Computed properties of NiAl2Se4 (C2/m)

This crystal was derived from NiCo2Se4 (C2/m) by replacing Co by Al.

Method
r2SCAN: meta-GGA DFT (our DFT code), gave the structure
PBEsol: plane-wave DFT (our DFT code), relaxed for itself
RPA@r2SCAN: random-phase approximation (VASP), at the r2SCAN geometry
SevenNet-l3i5: machine-learned potential, relaxed for itself

Computing times, on virtual CPUs of a shared AMD EPYC server
Method | k-points | One run
r2SCAN (our DFT code) | 11×8×11 | 2.5 min on 1 CPU
PBEsol (our DFT code) | 11×8×11 | 2 min on 1 CPU
r2SCAN (our DFT code, second run) | 11×8×11 | 92 s on 1 CPU
RPA@r2SCAN (VASP) | n/a | not given
SevenNet-l3i5 | n/a | under 1 s on 1 CPU
PBEsol+DMFT (w2dynamics) | 10×6×10 | not given
One run is the wall time to compute the 7-atom cell from scratch, at fixed geometry with those k-points, plus any analysis of its bands, orbitals and charges, which differs between methods. The RPA's time for a cell covers about twenty starts of its program, on the primitive cell and several k-meshes, which count as one run. DMFT's k-points and times are for primitive cells, which can have fewer atoms, and one run covers its bands and all the iterations of its loop.

The properties listed below are for a state without spin. A further run found that under PBEsol a magnetic state lies lower, so the missing moment comes from the set-up and isn't that functional's prediction. Bulk NiAl2Se4 was computed without spin, since parallel spins gain little or nothing in it. At its relaxed geometry under PBEsol, an antiparallel start keeps its moments and ends about 65 meV per magnetic atom lower, so the moment, gap and stability given are not the ground state's. The RPA's numerical error is about 5 meV per atom in a crystal with a clear gap and 15 in one without, or at times three times that, so it doesn't resolve smaller differences. Its formation energies count from magnetic elements whose own energies can be 0.1 to 0.2 eV per atom off. The density of states is a broadened average over interpolated bands, and can be 20% or more from the value at the Fermi level itself.

Properties
Property | Method and value
Formation energy (eV/atom) | r2SCAN gives −0.655, PBEsol gives −0.584, RPA@r2SCAN gives −0.721, SevenNet-l3i5 gives −0.608
Volume per atom (Å³) | r2SCAN gives 19.11, PBEsol gives 18.54, SevenNet-l3i5 gives 19.17
Bulk modulus (GPa) | SevenNet-l3i5 gives 77
Density of states at E_F (states/eV per atom) | r2SCAN gives 0.47, PBEsol gives 0.46

It has no band gap in r2SCAN, and the states at the Fermi level are mainly Ni d and Se p. The hybrid HSE06 in our DFT code has no result, as it relaxes the parent to another structure. Dynamical mean-field theory (PBEsol+DMFT in w2dynamics; U = 8.5 eV and J = 0.93 eV on Ni d; a static U of 3 eV on Se p) describes the paramagnet at 600 K. Such results depend on U and J, and some true Mott insulators stay metals. The paramagnet is a metal whose quasiparticles are damped, so its mass enhancement is rough. It has a mass enhancement of 2.0 and no large unscreened d moment.

Stability
At 0 K, SevenNet-l3i5 finds a vibration that is very soft or unstable.

Structure
The crystal is monoclinic, C2/m (No. 12), with a = 13.056 Å, b = 3.714 Å, c = 6.247 Å, β = 118.0°. Its sites are Al 4i (0.2664, 0, 0.288); Ni 2a (0, 0, 0); Se 4i (0.1166, 0, 0.436), 4i (0.3643, 0, 0.017).